TaPtSe3Te (Cm)

The starting structure is that of PtSe2 (P-3m1), with 1/2 of the Pt replaced by Ta and 1/4 of the Se replaced by Te in one ordered arrangement.

The geometry is from r2SCAN+D3(BJ) (our DFT code, 500 eV cutoff) under symmetry constraints. Single-point runs followed with the hybrid HISS (our DFT code). Values from rVV10 (our DFT code) and the hybrid HSE06+D3(BJ) (our DFT code) follow a separate relaxation.

Computing times, on virtual CPUs of a shared AMD EPYC server
Method | k-points | One run
r2SCAN+D3(BJ) (our DFT code) | 11×7×11 | 2.5 min on 2 CPUs
r2SCAN+D3(BJ) (VASP) | 11×7×11 | not given
rVV10 (our DFT code) | 11×7×11 | 2 min on 2 CPUs
r2SCAN+rVV10 (VASP) | 11×7×11 | not given
HISS (our DFT code) | 10×7×10 | 89 s on 16 CPUs
HSE06+D3(BJ) (our DFT code) | 10×7×10 | 2.8 min on 12 CPUs
One run is the wall time to compute the 6-atom cell from scratch, at fixed geometry with those k-points, plus any analysis of its bands, orbitals and charges, which differs between methods.

HSE06+D3(BJ) (our DFT code): In tests on layered crystals, this functional made a layer's own lattice about 1% too small, and put the layers about 3% too close. HISS tends to make a metal's bands too wide and its moments too large, so a GGA is often nearer to measurement. HSE06+D3(BJ) tends to make a metal's bands too wide and its moments too large, so a GGA is often nearer to measurement. HISS is a doubly range-separated hybrid on PBE, with exact exchange only at middle range. The density of states is a broadened average over interpolated bands, and can be 20% or more from the value at the Fermi level itself. The k-mesh alone can make changes of about 3% in the density of states, so its trend here is hardly resolved.

The crystal is monoclinic (Cm). Its primitive cell in POSCAR format:
TaPtSe3Te
1.0
0 3.6399 0
-2.9698 0 5.3884
4.0259 -1.8199 5.7601
Se Te Ta Pt
3 1 1 1
Direct
0.6429 0.0203 0.2857
0.8654 0.4584 0.7309
0.1015 0.5607 0.2031
0.3814 0.9485 0.7627
0.0105 0.0481 0.0211
0.4983 0.464 0.9965

Property | Method and value
Formation energy (eV/atom) | r2SCAN+D3(BJ) gives −0.522, rVV10 gives −0.405, HSE06+D3(BJ) gives −0.516
Bulk modulus (GPa) | rVV10 gives 39, HSE06+D3(BJ) gives 52
Density of states within 0.4 eV of E_F (states/eV per atom) | r2SCAN+D3(BJ) gives 0.46, rVV10 gives 0.50, HISS gives 0.39, HSE06+D3(BJ) gives 0.37
Shear modulus (GPa) | rVV10 gives 19, HSE06+D3(BJ) gives 30

At 0 K, rVV10 finds no imaginary vibration at the zone centre.